Crystal record: Pb2HFBr2 (P-4m2)

This crystal was built from Ba2HFBr2 (P-4m2) by replacing Ba by Pb.

Our DFT code relaxed the cell in HSE06, with our DFT code's soft PAW datasets, plane waves to 420 eV, Gaussian smearing of 0.02 eV. A copy was also relaxed with r2SCAN (our DFT code), the machine-learned potential PET-MAD-S 1.6 and MS2 (VASP).

Computing times, on virtual CPUs of a shared AMD EPYC server
Method | k-points | One run
HSE06 (our DFT code) | 5×5×3 | 49 s on 1 CPU
r2SCAN (our DFT code) | 5×5×3 | 17 s on 1 CPU
MVS (VASP) | 5×5×3 | not given
MS2 (VASP) | 5×5×3 | not given
r2SCANh (our DFT code) | 4×4×2 | 62 s on 1 CPU
HSE06+BSE (VASP) | 7×7×5 | not given
PET-MAD-S 1.6 | n/a | under 1 s on 1 CPU
One run is the wall time to compute the 6-atom cell from scratch, at fixed geometry with those k-points, plus any analysis of its bands, orbitals and charges, which differs between methods. Semilocal runs correct the energies, forces and stresses of r2SCANh (our DFT code) for a coarse k-mesh, and a single run's time leaves them out. The time of a method with +BSE in its name includes its semilocal bands and screening, but not the run whose gap it borrows.

A machine-learned potential finds that this structure, once disturbed, distorts and gains at least 13 meV per atom. Spin-orbit coupling is left out of the properties listed below, though the crystal holds Pb. The formation energy's elemental references include the Br2 molecule.

Property | HSE06 | r2SCAN | PET-MAD-S 1.6 | MS2
Band gap (eV) | 3.11 | 2.67 | n/a | 2.50
Formation energy (eV/atom) | −1.020 | −1.165 | −1.147 | −1.010
Volume per atom (Å³) | 23.02 | 22.24 | 22.23 | 21.56
Harmonic-mean electron mass (m_e) | 0.374 | 0.368 | n/a | 0.357
Harmonic-mean hole mass (m_e) | 0.58 | 0.56 | n/a | 0.53
Highest TO phonon at Γ (cm⁻¹) | n/a | n/a | 627 | n/a

In HSE06 the gap is indirect. Excitons were added by the Bethe-Salpeter equation (HSE06+BSE, in VASP), on r2SCAN bands moved rigidly to the gap of HSE06. In tests, such excitons' binding energies lay 10 to 90% above those of published calculations. The ions are held still. In a polar crystal their screening weakens the real binding, at times severalfold if it is well under 1 eV. The equation's k-mesh and limited bands can put its refractive index 5% off, or 10% near the absorption edge. HSE06's gap is often 1 to 3 eV too narrow in a wide-gap crystal, and about 1 eV in a thin film, which puts the excitons too low by as much, and an index up to 15% too high. In HSE06+BSE, the lowest direct exciton's binding energy is 0.34 eV, the lowest bright exciton's energy is 3.04 eV and the mean refractive index at 589 nm is 2.81. The binding energy counts from the smallest direct gap, and that exciton is bright.

At 0 K, PBEsol in our DFT code finds it unstable, with imaginary vibration at the zone centre (down to 44i cm⁻¹).

The crystal is tetragonal (P-4m2). Its primitive cell in extended XYZ format, in Å:
6
Lattice="4.1236 0 0 0 4.1236 0 0 0 8.1218" pbc="T T T"
H 0 0 0
F 2.062 2.062 0
Br 0 2.062 5.407
Br 2.062 0 2.715
Pb 0 2.062 1.42
Pb 2.062 0 6.701